Computed properties of PtPd3Si4 (Amm2)

This crystal was derived from PtNi3Si4 (Amm2; itself made from NiSi by substitution) by replacing Ni by Pd.

PBEsol: plane-wave DFT, gave the structure
MACE-MPA-0: machine-learned potential, relaxed for itself

Computing times, on virtual CPUs of a shared Intel Xeon (Granite Rapids) server
Method | k-points | One run
PBEsol | 11×7×7 | 1.9 min on 1 CPU
r2SCAN | 11×7×7 | 2.3 min on 1 CPU
MACE-MPA-0 | n/a | under 1 s on 1 CPU
One run is the wall time to compute the 8-atom cell from scratch, at fixed geometry with those k-points, plus any analysis of its bands, orbitals and charges, which differs between methods.

The density of states is a broadened average over interpolated bands, and can be 20% or more from the value at the Fermi level itself.

The crystal is orthorhombic, Amm2 (No. 38), with a = 3.348 Å, b = 6.770 Å, c = 9.927 Å. Its sites are Si 2a (0, 0, 0.079), 4e (1/2, 0.249, 0.420), 2a (0, 0, 0.581); Pd 4e (1/2, 0.251, 0.166), 2a (0, 0, 0.833); Pt 2a (0, 0, 0.335).

Formation energy (eV/atom): PBEsol gives −0.614, MACE-MPA-0 gives −0.529
Volume per atom (Å³): PBEsol gives 14.07, MACE-MPA-0 gives 14.18
Bulk modulus (GPa): MACE-MPA-0 gives 161
Density of states at E_F (states/eV per atom): PBEsol gives 0.21

It has no band gap in PBEsol.

At 0 K, MACE-MPA-0 finds no imaginary vibration in a supercell of 16 atoms.